Relaxed structures: ZrTiSe4

In ZrTiSe4, one Zr atom in 4 was replaced by Gd or Er. All runs used one cell of 24 atoms, in which the atoms and the lattice relaxed.

ZrTiSe4 (P2/m), relaxed in BEEF-vdW (VASP) (doubtful: it relaxed to a cell whose proportions differ from the given one's by over 8%):
{"group": "P2/m", "cell": {"a": 6.41, "b": 3.697, "c": 6.592, "beta": 90.09}, "sites": [["Se", "2m", 0.3453, 0, 0.2335], ["Se", "2n", 0.178, 0.5, 0.7587], ["Ti", "1e", 0.5, 0.5, 0], ["Zr", "1a", 0, 0, 0]]}

Gd substituting for Zr in ZrTiSe4 (P2/m), 1 in 4, spin-polarized, relaxed in rVV10 (our DFT code):
{"group": "C2/m", "cell": {"a": 12.068, "b": 15.009, "c": 8.87, "beta": 132.62}, "sites": [["Gd", "2a", 0, 0, 0], ["Se", "4i", 0.0437, 0.5, 0.3432], ["Se", "4i", 0.0572, 0, 0.3677], ["Se", "8j", 0.0454, 0.2475, 0.3439], ["Se", "8j", 0.218, 0.3756, 0.1744], ["Se", "8j", 0.2289, 0.132, 0.191], ["Ti", "8j", 0.2483, 0.3748, 0.5007], ["Zr", "2b", 0, 0.5, 0], ["Zr", "4g", 0, 0.2521, 0]]}

Gd substituting for Zr in ZrTiSe4 (P2/m), 1 in 4, spin-polarized, relaxed in BEEF-vdW (VASP):
{"group": "C2/m", "cell": {"a": 12.841, "b": 14.958, "c": 9.12, "beta": 134.53}, "sites": [["Gd", "2a", 0, 0, 0], ["Se", "4i", 0.051, 0.5, 0.3425], ["Se", "4i", 0.0661, 0, 0.3698], ["Se", "8j", 0.0529, 0.2472, 0.3434], ["Se", "8j", 0.2095, 0.3756, 0.1741], ["Se", "8j", 0.2214, 0.1326, 0.1918], ["Ti", "8j", 0.2481, 0.3747, 0.5012], ["Zr", "2b", 0, 0.5, 0], ["Zr", "4g", 0, 0.2523, 0]]}

Er substituting for Zr in ZrTiSe4 (P2/m), 1 in 4, spin-polarized, relaxed in rVV10 (our DFT code):
{"group": "C2/m", "cell": {"a": 12.07, "b": 14.953, "c": 8.857, "beta": 132.74}, "sites": [["Er", "2a", 0, 0, 0], ["Se", "4i", 0.0436, 0.5, 0.3434], ["Se", "4i", 0.0551, 0, 0.363], ["Se", "8j", 0.0451, 0.2477, 0.344], ["Se", "8j", 0.2185, 0.3754, 0.1749], ["Se", "8j", 0.2275, 0.1302, 0.1892], ["Ti", "8j", 0.2492, 0.3751, 0.5021], ["Zr", "2b", 0, 0.5, 0], ["Zr", "4g", 0, 0.2514, 0]]}

Er substituting for Zr in ZrTiSe4 (P2/m), 1 in 4, spin-polarized, relaxed in r2SCAN+D3(BJ) (VASP):
{"group": "C2/m", "cell": {"a": 11.996, "b": 14.79, "c": 8.777, "beta": 132.9}, "sites": [["Er", "2a", 0, 0, 0], ["Se", "4i", 0.0457, 0.5, 0.3439], ["Se", "4i", 0.0559, 0, 0.3618], ["Se", "8j", 0.0471, 0.248, 0.3446], ["Se", "8j", 0.2171, 0.3753, 0.1756], ["Se", "8j", 0.2254, 0.1298, 0.1881], ["Ti", "8j", 0.2494, 0.3752, 0.5015], ["Zr", "2b", 0, 0.5, 0], ["Zr", "4g", 0, 0.2508, 0]]}
